Relaxed structures: AlSb

The amount of Te in AlSb was varied, by putting it in place of one Sb atom in cells of 32, 16 and 8 atoms. In each cell the atoms and the lattice relaxed.

Te substituting for Sb in AlSb (F-43m), 6.25% Te, relaxed in PBE (VASP):
{"group": "I-43m", "cell": {"a": 12.496}, "sites": [["Al", "8c", 0.129, 0.129, 0.129], ["Al", "24g", 0.1244, 0.3751, 0.3751], ["Sb", "6b", 0, 0, 0.5], ["Sb", "24g", 0.0013, 0.2503, 0.7497], ["Te", "2a", 0, 0, 0]]}

Te substituting for Sb in AlSb (F-43m), 12.5% Te, relaxed in PBE (VASP):
{"group": "F-43m", "cell": {"a": 12.512}, "sites": [["Al", "16e", 0.1208, 0.1208, 0.6208], ["Al", "16e", 0.1256, 0.1256, 0.1256], ["Sb", "4c", 0.25, 0.25, 0.25], ["Sb", "24f", 0, 0, 0.2484], ["Te", "4d", 0.25, 0.25, 0.75]]}

Te substituting for Sb in AlSb (F-43m), 25% Te, relaxed in PBE (VASP):
{"group": "P-43m", "cell": {"a": 6.281}, "sites": [["Al", "4e", 0.2444, 0.2444, 0.7556], ["Sb", "3d", 0, 0, 0.5], ["Te", "1b", 0.5, 0.5, 0.5]]}
